Orthorhombic Na2AuCuO4 from first principles

This crystal was modelled from Cs2AuCuO4 (Amm2; itself made from CsCuO2 by substitution) by replacing Cs by Na.

How was it computed?
Structure relaxed by PBEsol in the program ABINIT. Also run on that structure: mBJ (VASP) and PBEsol+U (Quantum ESPRESSO; U = 6 eV on Cu 3d with ortho-atomic projectors). Relaxed separately: local-orbital LDA+U (SIESTA; U = 4.5 eV on Cu 3d).

Computing times, on virtual CPUs of a shared server
Method | k-points | One run
PBEsol (ABINIT) | 5×6×6 | 3.4 min on 16 CPUs
PBEsol+U (Quantum ESPRESSO) | 5×6×6 | not given
LDA+U (SIESTA) | 5×6×6 | not given
mBJ (VASP) | 5×6×6 | not given
One run is the wall time to compute the 8-atom cell from scratch, at fixed geometry with those k-points, plus any analysis of its bands, orbitals and charges, which differs between methods.

The cell's proportions changed by 40% as it relaxed.

Where are the atoms?
The crystal is orthorhombic (Amm2). Its primitive cell in extended XYZ format, in Å:
8
Lattice="5.6468 0 0 0 1.8234 5.4836 0 -1.8234 5.4836" pbc="T T T"
O 4.162 0 9.689
O 4.092 0 1.284
O 1.554 0 1.284
O 1.485 0 9.689
Cu 2.823 0 10.936
Na 2.823 0 7.801
Na 0 0 3.145
Au 0 0 0.04

Na has 6 O at 2.31 to 2.58 Å; Cu has 4 O at 1.83 Å; Au has 4 O at 1.99 Å.

What does the calculation predict?
Property | Method and value
Band gap (eV) | mBJ gives 1.58, PBEsol+U gives 0.22, LDA+U gives 0.00
Formation energy (eV/atom) | PBEsol gives −0.881
Volume per atom (Å³) | PBEsol gives 14.12, LDA+U gives 13.18
Harmonic-mean electron mass (m_e) | mBJ gives 1.745
Harmonic-mean hole mass (m_e) | mBJ gives 2.67
Highest TO phonon at Γ (cm⁻¹) | LDA+U gives 645

What is known of its stability?
At 0 K, LDA+U finds no imaginary vibration at the zone centre, though the machine-learned potential SevenNet-0 finds almost no stiffness against one strain.